Relaxed structures: NbRuCo

Biaxial strain was applied to NbRuCo in the (100) plane. Positive strain is tensile. Indices refer to the conventional cell of the ordered crystal (Imma). On the cubic axes of the simpler crystal in which Co and Ru aren't told apart, (100) is of the type {110}. The atoms and the rest of the lattice relaxed, so that the only stress is the imposed one.

NbRuCo (Imma), -2% biaxial strain in the (100) plane, relaxed in PBEsol:
{"group": "Imma", "cell": {"a": 4.878, "b": 4.881, "c": 6.761}, "sites": [["Co", "4d", 0.25, 0.25, 0.75], ["Nb", "4e", 0, 0.25, 0.121], ["Ru", "4b", 0, 0, 0.5]]}

NbRuCo (Imma), -1% biaxial strain in the (100) plane, relaxed in PBEsol:
{"group": "Imma", "cell": {"a": 4.833, "b": 4.931, "c": 6.83}, "sites": [["Co", "4d", 0.25, 0.25, 0.75], ["Nb", "4e", 0, 0.25, 0.1209], ["Ru", "4b", 0, 0, 0.5]]}

NbRuCo (Imma), +1% biaxial strain in the (100) plane, relaxed in PBEsol:
{"group": "Imma", "cell": {"a": 4.748, "b": 5.031, "c": 6.968}, "sites": [["Co", "4c", 0.25, 0.25, 0.25], ["Nb", "4e", 0, 0.25, 0.8793], ["Ru", "4b", 0, 0, 0.5]]}

NbRuCo (Imma), +2% biaxial strain in the (100) plane, relaxed in PBEsol:
{"group": "Imma", "cell": {"a": 4.707, "b": 5.081, "c": 7.037}, "sites": [["Co", "4c", 0.25, 0.25, 0.25], ["Nb", "4e", 0, 0.25, 0.8794], ["Ru", "4b", 0, 0, 0.5]]}

NbRuCo (Imma), +2% biaxial strain in the (100) plane, other dimensions held, relaxed in PBEsol:
{"group": "Imma", "cell": {"a": 4.79, "b": 5.081, "c": 7.037}, "sites": [["Co", "4c", 0.25, 0.25, 0.25], ["Nb", "4e", 0, 0.25, 0.8796], ["Ru", "4b", 0, 0, 0.5]]}
